Relaxed structures: Sn3Se4

Films of Sn3Se4 with (001) faces were cut to different thicknesses. Each has the bulk's composition, and bare surfaces. The in-plane lattice was held at the bulk's, and all atoms relaxed.

Sn3Se4 (C2/m), relaxed in r2SCAN+rVV10:
{"group": "C2/m", "cell": {"a": 15.385, "b": 4.009, "c": 6.93, "beta": 115.91}, "sites": [["Se", "4i", 0.1241, 0, 0.4536], ["Se", "4i", 0.1261, 0.5, 0.9721], ["Sn", "2a", 0, 0, 0], ["Sn", "4i", 0.2356, 0.5, 0.7226]]}

The (001) surface of Sn3Se4 (C2/m), 6.2 Å film, relaxed in r2SCAN:
7
Lattice="4.029 0 0 -2.0145 7.7452 0 0 0 18.6443" pbc="T T F"
Se 2.014 4.721 6.855
Sn 2.014 2.015 7.351
Se 0 2.483 9.252
Sn 2.014 4.731 9.322
Se 0 6.979 9.392
Sn 2.014 7.447 11.294
Se 2.014 4.74 11.789

The (001) surface of Sn3Se4 (C2/m), 6.2 Å film, relaxed in PBEsol:
7
Lattice="3.9762 0 0 -1.9881 7.7299 0 0 0 18.6443" pbc="T T F"
Se 1.988 4.66 6.861
Sn 1.988 1.953 7.421
Se 0 2.465 9.321
Sn 1.988 4.722 9.322
Se 0 6.978 9.323
Sn 1.988 7.491 11.224
Se 1.988 4.783 11.784

The (001) surface of Sn3Se4 (C2/m), 6.2 Å film, relaxed in r2SCAN+rVV10:
7
Lattice="4.0086 0 0 -2.0043 7.6928 0 0 0 18.6443" pbc="T T F"
Se 2.004 4.691 6.857
Sn 2.004 1.982 7.354
Se 0 2.459 9.26
Sn 2.004 4.699 9.322
Se 0 6.938 9.385
Sn 2.004 7.415 11.291
Se 2.004 4.707 11.787

The (001) surface of Sn3Se4 (C2/m), 12.4 Å film, relaxed in r2SCAN:
14
Lattice="4.029 0 0 -2.0145 7.7452 0 0 0 24.8565" pbc="T T F"
Se 2.014 3.924 6.763
Sn 2.014 1.337 7.015
Se 0 1.65 8.976
Se 0 6.177 9.289
Sn 2.014 4.004 9.35
Sn 2.014 7.399 10.808
Se 2.014 0.992 12.151
Se 2.014 5.455 12.706
Sn 0 6.793 14.049
Sn 2.014 2.444 15.506
Se 0 0.271 15.567
Se 0 4.798 15.881
Sn 2.014 5.111 17.842
Se 2.014 2.524 18.093

The (001) surface of Sn3Se4 (C2/m), 12.4 Å film, relaxed in PBEsol:
14
Lattice="3.9762 0 0 -1.9881 7.7299 0 0 0 24.8565" pbc="T T F"
Se 1.988 4.03 6.784
Sn 1.988 1.447 7.177
Se 0 1.863 9.119
Se 0 6.328 9.255
Sn 1.988 4.2 9.376
Sn 1.988 7.499 10.865
Se 1.988 1.053 12.259
Se 1.988 5.382 12.598
Sn 0 6.666 13.992
Sn 1.988 2.235 15.48
Se 0 0.107 15.602
Se 0 4.571 15.737
Sn 1.988 4.988 17.68
Se 1.988 2.405 18.072

The (001) surface of Sn3Se4 (C2/m), 12.4 Å film, relaxed in r2SCAN+rVV10:
14
Lattice="4.0086 0 0 -2.0043 7.6928 0 0 0 24.8565" pbc="T T F"
Se 2.004 3.925 6.816
Sn 2.004 1.337 7.036
Se 0 1.65 8.997
Se 0 6.135 9.299
Sn 2.004 3.969 9.409
Sn 2.004 7.353 10.821
Se 2.004 1.011 12.158
Se 2.004 5.393 12.699
Sn 0 6.744 14.035
Sn 2.004 2.435 15.448
Se 0 0.269 15.558
Se 0 4.754 15.859
Sn 2.004 5.067 17.82
Se 2.004 2.479 18.041

The (001) surface of Sn3Se4 (C2/m), 18.6 Å film, relaxed in r2SCAN:
21
Lattice="4.029 0 0 -2.0145 7.7452 0 0 0 31.0688" pbc="T T F"
Se 2.014 4.308 6.616
Sn 2.014 1.773 7.23
Se 0 2.265 9.21
Sn 2.014 4.654 9.161
Se 0 6.687 9.215
Sn 0 0.035 10.947
Se 2.014 5.23 12.267
Se 2.014 1.017 12.597
Sn 0 6.177 13.838
Se 0 3.769 15.372
Sn 2.014 1.717 15.534
Se 2.014 7.409 15.696
Sn 2.014 5.001 17.231
Se 2.014 2.416 18.472
Se 0 5.948 18.802
Sn 0 3.399 20.122
Se 0 1.168 21.859
Se 2.014 4.491 21.854
Sn 0 6.525 21.908
Sn 2.014 1.661 23.839
Se 0 6.871 24.453

The (001) surface of Sn3Se4 (C2/m), 18.6 Å film, relaxed in PBEsol:
21
Lattice="3.9762 0 0 -1.9881 7.7299 0 0 0 31.0688" pbc="T T F"
Se 1.988 4.335 6.695
Sn 1.988 1.803 7.363
Sn 1.988 4.693 9.248
Se 0 6.724 9.209
Se 0 2.349 9.32
Sn 0 0.054 10.996
Se 1.988 5.229 12.274
Se 1.988 1.044 12.662
Sn 0 6.205 13.865
Se 0 3.773 15.347
Sn 1.988 1.713 15.534
Se 1.988 7.384 15.722
Sn 1.988 4.951 17.204
Se 1.988 2.383 18.406
Se 0 5.928 18.794
Sn 0 3.372 20.073
Se 0 1.077 21.749
Sn 0 6.463 21.82
Se 1.988 4.432 21.86
Sn 1.988 1.624 23.705
Se 0 6.822 24.374

The (001) surface of Sn3Se4 (C2/m), 18.6 Å film, relaxed in r2SCAN+rVV10:
21
Lattice="4.0086 0 0 -2.0043 7.6928 0 0 0 31.0688" pbc="T T F"
Se 2.004 4.275 6.668
Sn 2.004 1.741 7.269
Sn 2.004 4.601 9.216
Se 0 6.628 9.245
Se 0 2.248 9.256
Sn 0 0.028 10.982
Se 2.004 5.162 12.288
Se 2.004 1.035 12.62
Sn 0 6.135 13.849
Se 0 3.741 15.37
Sn 2.004 1.705 15.534
Se 2.004 7.362 15.698
Sn 2.004 4.968 17.22
Se 2.004 2.375 18.449
Se 0 5.941 18.781
Sn 0 3.382 20.087
Se 0 1.162 21.813
Se 2.004 4.475 21.823
Sn 0 6.502 21.853
Sn 2.004 1.669 23.8
Se 0 6.828 24.401
